Tetragonal Nb6PtPd from first principles

Nb6PtPd was derived from V6PtPd (P4/mmm; itself made from Fe3Pt by substitution) by replacing V by Nb.

How was it computed?
We optimised the atoms and lattice with plane-wave PBE in VASP, keeping the symmetry. For comparison we relaxed it with the machine-learned potential PET-OMat-S.

Computing times, on virtual CPUs of a shared server
Method | k-points | One run
PBE (VASP) | 9×9×6 | 3.5 min on 2 CPUs
PET-OMat-S | n/a | under 1 s on 1 CPU
One run is the wall time to compute the 8-atom cell from scratch, at fixed geometry with those k-points, plus any analysis of its bands, orbitals and charges, which differs between methods.

A machine-learned potential finds that this structure, once disturbed, distorts and gains at least 18 meV per atom. The density of states is a broadened average over interpolated bands, and can be 20% or more from the value at the Fermi level itself.

Where are the atoms?
The crystal is tetragonal (P4/mmm). Its primitive cell in extended XYZ format, in Å:
8
Lattice="-4.4952 0 0 0 -4.4952 0 0 0 6.8523" pbc="T T T"
Nb -2.248 -2.248 0
Nb -2.248 0 1.712
Nb 0 -2.248 1.712
Nb -2.248 -2.248 3.426
Nb -2.248 0 5.141
Nb 0 -2.248 5.141
Pd 0 0 3.426
Pt 0 0 0

What does the calculation predict?
Formation energy (eV/atom): PBE gives −0.214, PET-OMat-S gives −0.201
Volume per atom (Å³): PBE gives 17.31, PET-OMat-S gives 17.51
Bulk modulus (GPa): PET-OMat-S gives 184
Density of states at E_F (states/eV per atom): PBE gives 1.01

It has no band gap in PBE, and the states at the Fermi level are mainly Nb d.

What is known of its stability?
At 0 K, PET-OMat-S finds it unstable, with imaginary vibration in a supercell of 64 atoms (down to 97i cm⁻¹).